Orthorhombic Al5N3PAs from first principles

Al5N3PAs was modelled from B5N3PAs (Imm2; itself made from BN by substitution) by replacing B by Al, then rearranging the P and As atoms into a pattern of space group C222.

How was it computed?
The geometry is from HSE06 (VASP, 520 eV cutoff) under symmetry constraints. Single-point runs followed with MGGAC (VASP) and the hybrid M06-SX (VASP). Values from r2SCAN (VASP) follow a separate relaxation.

Computing times, on virtual CPUs of a shared Intel Xeon server
Method | k-points | One run
HSE06 (VASP) | 3×3×3 | 8.5 min on 16 CPUs
r2SCAN (VASP) | 6×6×6 | 3.8 min on 6 CPUs
MGGAC (VASP) | 6×6×6 | 3.2 min on 4 CPUs
M06-SX (VASP) | 3×3×3 | 5.1 min on 16 CPUs
One run is the wall time to compute the 20-atom cell from scratch, at fixed geometry with those k-points, plus any analysis of its bands, orbitals and charges, which differs between methods. Semilocal runs correct the energies, forces and stresses of HSE06 (VASP) and M06-SX (VASP) for a coarse k-mesh, and a single run's time leaves them out.

The formation energy's elemental references include orthorhombic P. MGGAC is a meta-GGA whose exchange comes from a model hole and depends on the kinetic energy density alone. M06-SX is a screened hybrid meta-GGA of the Minnesota family, meant for both molecules and solids. The HSE06 k-mesh is coarse, which can put its gap about 0.05 eV off.

Where are the atoms?
Orthorhombic, C222 (No. 21), with a = 4.908 Å, b = 23.233 Å, c = 4.907 Å
Al 8l (0.254, 0.1182, 0.249), 8l (0.249, 0.0383, 0.750), 4k (1/4, 3/4, 0.234)
N 4g (0, 0.0771, 0), 4h (0, 0.4234, 1/2), 2b (0, 1/2, 0), 2d (0, 0, 1/2)
P 4g (0, 0.3167, 0)
As 4h (0, 0.1853, 1/2)

What does the calculation predict?
Property | HSE06 | r2SCAN | MGGAC | M06-SX
Band gap (eV) | 0.85 | 0.48 | 0.93 | 1.02
Formation energy (eV/atom) | −0.905 | −0.985 | n/a | n/a
Volume per atom (Å³) | 13.99 | 14.03 | n/a | n/a

In HSE06 the conduction edge is mainly N s, Al s and Al p. Local-orbital AM05 in the program SIESTA disagrees on the band gap, giving 0.00 eV. PBEsol in the program Quantum ESPRESSO disagrees on the band gap, giving 0.00 eV. The machine-learned potential MACE-MPA-0 has no result, as it relaxes the crystal to another structure.